Relaxed structures: Sc4Hf3ZrN8

In Sc4Hf3ZrN8, one N atom in 16 (next to 2 Hf, 3 Sc and 1 Zr) was replaced by C or P. All runs used one cell of 32 atoms, in which the atoms and the lattice relaxed.

C substituting for N (next to 2 Hf, 3 Sc and 1 Zr) in Sc4Hf3ZrN8 (R-3m), 1 in 16, relaxed in r2SCAN:
32
Lattice="-3.2018 5.5454 -0.0002 3.2015 5.5452 0 3.2013 1.8485 -10.4548" pbc="T T T"
Sc 4.801 4.621 -10.453
N 3.201 3.679 -9.13
N 1.586 6.478 -9.131
N 4.817 6.479 -9.13
N 3.202 9.242 -9.12
Hf 1.6 2.773 -7.84
Hf 0 5.546 -7.843
Zr 3.201 5.546 -7.843
Hf 1.6 8.317 -7.843
N 1.585 4.622 -6.565
N 0.007 7.389 -6.577
N 3.193 7.407 -6.565
N 1.615 10.158 -6.574
Sc 1.6 0.925 -5.225
Sc -0.001 3.697 -5.226
Sc 3.201 3.697 -5.225
Sc 1.6 6.47 -5.228
C 1.593 2.777 -3.899
N -0.002 5.53 -3.898
N 3.202 5.545 -3.888
N 1.613 8.327 -3.898
Hf 0.009 1.854 -2.62
Hf -1.601 4.621 -2.613
Hf 1.601 4.61 -2.62
Zr -0.008 7.398 -2.618
N -0.009 3.702 -1.324
N -1.615 6.452 -1.315
N 1.614 6.462 -1.301
N 0.008 9.263 -1.315
Sc -0.001 0.001 0.001
Sc -1.6 2.772 0.001
Sc 0.001 5.545 0.001

C substituting for N (next to 2 Hf, 3 Sc and 1 Zr) in Sc4Hf3ZrN8 (R-3m), 1 in 16, relaxed in PBEsol:
32
Lattice="-3.1807 5.5088 -0.0002 3.1804 5.5086 0 3.1802 1.8363 -10.3853" pbc="T T T"
Sc 3.18 1.836 -10.384
Sc 1.591 4.59 -10.384
Sc 4.77 4.591 -10.384
Sc 3.181 7.345 -10.384
N 3.179 3.658 -9.075
N 1.577 6.434 -9.076
N 4.783 6.435 -9.075
N 3.181 9.181 -9.066
Hf 1.59 2.755 -7.788
Hf 0 5.509 -7.791
Zr 3.179 5.509 -7.791
Hf 1.59 8.262 -7.791
N 1.577 4.592 -6.515
N 0.007 7.341 -6.525
N 3.173 7.356 -6.515
N 1.602 10.092 -6.524
Sc 1.59 6.427 -5.193
Sc 0.001 9.183 -5.192
Sc 3.177 9.183 -5.193
Sc 1.589 11.934 -5.192
C 1.583 2.758 -3.879
N -0.002 5.496 -3.878
N 3.181 5.508 -3.869
N 1.6 8.271 -3.878
Hf 0.007 1.84 -2.6
Hf -1.591 4.591 -2.596
Hf 1.59 4.583 -2.6
Zr -0.006 7.348 -2.599
N -0.008 3.677 -1.31
N -1.603 6.412 -1.303
N 1.602 6.42 -1.289
N 0.007 9.199 -1.303

P substituting for N (next to 2 Hf, 3 Sc and 1 Zr) in Sc4Hf3ZrN8 (R-3m), 1 in 16, relaxed in r2SCAN:
32
Lattice="-3.2301 5.5941 -0.0014 3.2296 5.5939 0 3.2275 1.8658 -10.5626" pbc="T T T"
Sc 1.612 10.257 -10.555
Sc 1.613 4.673 -10.543
Sc 0.007 7.455 -10.542
Sc 3.218 7.455 -10.543
N 3.226 3.711 -9.22
N 1.597 6.537 -9.225
N 4.858 6.538 -9.22
N 3.229 9.323 -9.211
Hf 0.008 5.602 -7.949
Zr 3.218 5.601 -7.947
Hf 1.612 8.38 -7.949
Hf 4.842 8.392 -7.925
N 1.594 4.675 -6.665
N 0.016 7.449 -6.678
N 3.208 7.47 -6.665
N 1.628 10.248 -6.697
Sc 0.092 9.378 -5.367
Sc 3.136 9.377 -5.367
Sc 1.613 12.013 -5.367
Sc 1.613 6.527 -5.271
P 1.61 2.8 -4.021
N -0.007 5.575 -3.927
N 3.232 5.592 -3.908
N 1.628 8.406 -3.927
Hf -1.615 4.662 -2.636
Hf 1.614 4.735 -2.555
Zr 0.062 7.422 -2.558
Hf 3.166 7.422 -2.555
N -0.015 3.738 -1.31
N -1.633 6.501 -1.302
N 0.013 9.351 -1.302
N 1.634 6.515 -1.245

P substituting for N (next to 2 Hf, 3 Sc and 1 Zr) in Sc4Hf3ZrN8 (R-3m), 1 in 16, relaxed in PBEsol:
32
Lattice="-3.2081 5.556 -0.0011 3.2076 5.5558 0 3.206 1.8529 -10.4917" pbc="T T T"
Sc 1.602 4.642 -10.47
Sc 0.007 7.403 -10.469
Sc 3.196 7.403 -10.47
Sc 1.601 10.187 -10.483
N 3.204 3.688 -9.163
N 1.589 6.491 -9.168
N 4.823 6.493 -9.163
N 3.208 9.259 -9.155
Hf 0.008 5.563 -7.896
Zr 3.196 5.562 -7.894
Hf 1.602 8.323 -7.896
Hf 4.809 8.335 -7.872
N 1.587 4.642 -6.611
N 0.015 7.399 -6.622
N 3.188 7.416 -6.611
N 1.615 10.179 -6.65
Sc 0.093 9.315 -5.335
Sc 3.112 9.315 -5.335
Sc 1.602 11.929 -5.335
Sc 1.602 6.483 -5.236
P 1.6 2.78 -4.001
N -0.005 5.54 -3.905
N 3.209 5.555 -3.889
N 1.615 8.346 -3.905
Hf -1.605 4.63 -2.619
Hf 1.603 4.703 -2.534
Zr 0.062 7.372 -2.537
Hf 3.144 7.371 -2.534
N -0.013 3.712 -1.298
N -1.619 6.46 -1.291
N 0.011 9.284 -1.291
N 1.62 6.472 -1.231
